Ti4PtPd3Si8 (Pm)

The starting structure is that of TiSi (Pnma), with 1/8 of the Ti replaced by Pt and 3/8 of the Ti replaced by Pd in one ordered arrangement.

The geometry is from PBE (VASP, 450 eV cutoff) under symmetry constraints. Values from the machine-learned potential PET-MAD-S 1.6 follow a separate relaxation.

Computing times, on virtual CPUs of a shared server
Method | k-points | One run
PBE (VASP) | 5×8×3 | 5.2 min on 2 CPUs
PET-MAD-S 1.6 | n/a | under 1 s on 1 CPU
One run is the wall time to compute the 16-atom cell from scratch, at fixed geometry with those k-points, plus any analysis of its bands, orbitals and charges, which differs between methods.

The density of states is a broadened average over interpolated bands, and can be 20% or more from the value at the Fermi level itself. The k-mesh alone can make changes of about 3% in the density of states, so its trend here is hardly resolved.

Monoclinic, Pm (No. 6), with a = 6.544 Å, b = 3.644 Å, c = 10.117 Å, β = 101.1°
Si 1a (0.494, 0, 0.5601), 1b (0.500, 1/2, 0.9285), 1b (0.974, 1/2, 0.8246), 1a (0.023, 0, 0.6835), 1a (0.646, 0, 0.0929), 1b (0.351, 1/2, 0.3980), 1b (0.882, 1/2, 0.2963), 1a (0.125, 0, 0.1976)
Ti 1a (0.688, 0, 0.8192), 1b (0.308, 1/2, 0.6849), 1a (0.231, 0, 0.9386), 1a (0.087, 0, 0.4482)
Pd 1b (0.762, 1/2, 0.5809), 1a (0.642, 0, 0.3376), 1b (0.381, 1/2, 0.1561)
Pt 1b (0.905, 1/2, 0.0531)

Property | Method and value
Formation energy (eV/atom) | PBE gives −0.530, PET-MAD-S 1.6 gives −0.519
Volume per atom (Å³) | PBE gives 14.80, PET-MAD-S 1.6 gives 14.64
Bulk modulus (GPa) | PET-MAD-S 1.6 gives 132
Density of states within 0.4 eV of E_F (states/eV per atom) | PBE gives 0.49

It has no band gap in PBE.

At 0 K, PET-MAD-S 1.6 finds no imaginary vibration in a supercell of 64 atoms.